Relaxed structures: Ag4Mn3Te8

In Ag4Mn3Te8, one Mn atom in 6 was replaced by Al, Cr or Bi. All runs used one cell of 30 atoms, in which the atoms and the lattice relaxed.

Ag4Mn3Te8 (R-3m), spin-polarized, relaxed in r2SCAN:
{"group": "R-3m", "cell": {"a": 8.175, "c": 21.056}, "sites": [["Ag", "3a", 0, 0, 0], ["Ag", "3b", 0, 0, 0.5], ["Ag", "6c", 0, 0, 0.3653], ["Mn", "9d", 0, 0.5, 0.5], ["Te", "6c", 0, 0, 0.2372], ["Te", "18h", 0.0246, 0.5123, 0.7573]]}

Ag4Mn3Te8 (R-3m), spin-polarized, relaxed in PBEsol:
{"group": "R-3m", "cell": {"a": 7.935, "c": 20.832}, "sites": [["Ag", "3a", 0, 0, 0], ["Ag", "3b", 0, 0, 0.5], ["Ag", "6c", 0, 0, 0.3652], ["Mn", "9d", 0, 0.5, 0.5], ["Te", "6c", 0, 0, 0.2368], ["Te", "18h", 0.0286, 0.5143, 0.7592]]}

Al substituting for Mn in Ag4Mn3Te8 (R-3m), 1 in 6, spin-polarized, relaxed in r2SCAN:
{"group": "C2/m", "cell": {"a": 14.193, "b": 8.194, "c": 14.918, "beta": 109.63}, "sites": [["Ag", "2b", 0, 0.5, 0], ["Ag", "2c", 0, 0, 0.5], ["Ag", "4i", 0.0789, 0, 0.7027], ["Ag", "4i", 0.08, 0.5, 0.2023], ["Ag", "4i", 0.248, 0.5, 0.7488], ["Al", "2d", 0, 0.5, 0.5], ["Mn", "2a", 0, 0, 0], ["Mn", "4e", 0.25, 0.25, 0], ["Mn", "4f", 0.25, 0.25, 0.5], ["Te", "4i", 0.1309, 0.5, 0.3942], ["Te", "4i", 0.131, 0, 0.8941], ["Te", "4i", 0.1314, 0, 0.3931], ["Te", "4i", 0.1317, 0.5, 0.8935], ["Te", "8j", 0.1327, 0.2739, 0.6162], ["Te", "8j", 0.1339, 0.2251, 0.1174]]}

Al substituting for Mn in Ag4Mn3Te8 (R-3m), 1 in 6, spin-polarized, relaxed in PBEsol:
{"group": "C2/m", "cell": {"a": 13.85, "b": 7.939, "c": 14.635, "beta": 108.75}, "sites": [["Ag", "2b", 0, 0.5, 0], ["Ag", "2c", 0, 0, 0.5], ["Ag", "4i", 0.0679, 0.5, 0.2009], ["Ag", "4i", 0.0687, 0, 0.7029], ["Ag", "4i", 0.2495, 0.5, 0.7492], ["Al", "2d", 0, 0.5, 0.5], ["Mn", "2a", 0, 0, 0], ["Mn", "4e", 0.25, 0.25, 0], ["Mn", "4f", 0.25, 0.25, 0.5], ["Te", "4i", 0.1301, 0, 0.8957], ["Te", "4i", 0.1343, 0.5, 0.3935], ["Te", "4i", 0.1414, 0, 0.3895], ["Te", "4i", 0.1434, 0.5, 0.8892], ["Te", "8j", 0.1279, 0.2276, 0.1103], ["Te", "8j", 0.1331, 0.2663, 0.6134]]}

Cr substituting for Mn in Ag4Mn3Te8 (R-3m), 1 in 6, spin-polarized, relaxed in r2SCAN:
{"group": "C2/m", "cell": {"a": 14.134, "b": 8.155, "c": 14.827, "beta": 108.55}, "sites": [["Ag", "2b", 0, 0.5, 0], ["Ag", "2c", 0, 0, 0.5], ["Ag", "4i", 0.0687, 0, 0.7014], ["Ag", "4i", 0.0687, 0.5, 0.2029], ["Ag", "4i", 0.2496, 0.5, 0.7496], ["Cr", "2d", 0, 0.5, 0.5], ["Mn", "2a", 0, 0, 0], ["Mn", "4e", 0.25, 0.25, 0], ["Mn", "4f", 0.25, 0.25, 0.5], ["Te", "4i", 0.1298, 0.5, 0.3956], ["Te", "4i", 0.132, 0, 0.8933], ["Te", "4i", 0.1399, 0.5, 0.886], ["Te", "4i", 0.1402, 0, 0.3874], ["Te", "8j", 0.127, 0.2717, 0.613], ["Te", "8j", 0.1283, 0.2314, 0.1147]]}

Cr substituting for Mn in Ag4Mn3Te8 (R-3m), 1 in 6, spin-polarized, relaxed in PBEsol:
{"group": "C2/m", "cell": {"a": 13.77, "b": 7.918, "c": 14.633, "beta": 108.26}, "sites": [["Ag", "2b", 0, 0.5, 0], ["Ag", "2c", 0, 0, 0.5], ["Ag", "4i", 0.0671, 0, 0.7026], ["Ag", "4i", 0.0678, 0.5, 0.2019], ["Ag", "4i", 0.2498, 0.5, 0.7501], ["Cr", "2a", 0, 0, 0], ["Mn", "2d", 0, 0.5, 0.5], ["Mn", "4e", 0.25, 0.25, 0], ["Mn", "4f", 0.25, 0.25, 0.5], ["Te", "4i", 0.1309, 0, 0.8955], ["Te", "4i", 0.1316, 0.5, 0.3944], ["Te", "4i", 0.1434, 0.5, 0.8894], ["Te", "4i", 0.1438, 0, 0.3886], ["Te", "8j", 0.1276, 0.2712, 0.6109], ["Te", "8j", 0.1287, 0.2282, 0.1116]]}

Bi substituting for Mn in Ag4Mn3Te8 (R-3m), 1 in 6, spin-polarized, relaxed in r2SCAN:
{"group": "C2/m", "cell": {"a": 14.558, "b": 8.221, "c": 15.031, "beta": 109.85}, "sites": [["Ag", "2b", 0, 0.5, 0], ["Ag", "2c", 0, 0, 0.5], ["Ag", "4i", 0.076, 0, 0.7042], ["Ag", "4i", 0.0785, 0.5, 0.1979], ["Ag", "4i", 0.2452, 0, 0.2468], ["Bi", "2d", 0, 0.5, 0.5], ["Mn", "2a", 0, 0, 0], ["Mn", "4e", 0.25, 0.25, 0], ["Mn", "4f", 0.25, 0.25, 0.5], ["Te", "4i", 0.1274, 0, 0.3968], ["Te", "4i", 0.1298, 0, 0.8959], ["Te", "4i", 0.1307, 0.5, 0.8966], ["Te", "4i", 0.1412, 0.5, 0.3891], ["Te", "8j", 0.1338, 0.2246, 0.1149], ["Te", "8j", 0.151, 0.2605, 0.6289]]}

Bi substituting for Mn in Ag4Mn3Te8 (R-3m), 1 in 6, spin-polarized, relaxed in PBEsol:
{"group": "C2/m", "cell": {"a": 14.228, "b": 7.977, "c": 14.619, "beta": 108.66}, "sites": [["Ag", "2b", 0, 0.5, 0], ["Ag", "2c", 0, 0, 0.5], ["Ag", "4i", 0.0625, 0, 0.6975], ["Ag", "4i", 0.0632, 0.5, 0.2034], ["Ag", "4i", 0.2451, 0.5, 0.7475], ["Bi", "2a", 0, 0, 0], ["Mn", "2d", 0, 0.5, 0.5], ["Mn", "4e", 0.25, 0.25, 0], ["Mn", "4f", 0.25, 0.25, 0.5], ["Te", "4i", 0.1295, 0.5, 0.3972], ["Te", "4i", 0.1393, 0.5, 0.8924], ["Te", "4i", 0.1444, 0, 0.3899], ["Te", "4i", 0.1461, 0, 0.8887], ["Te", "8j", 0.127, 0.2712, 0.6088], ["Te", "8j", 0.149, 0.2483, 0.1253]]}
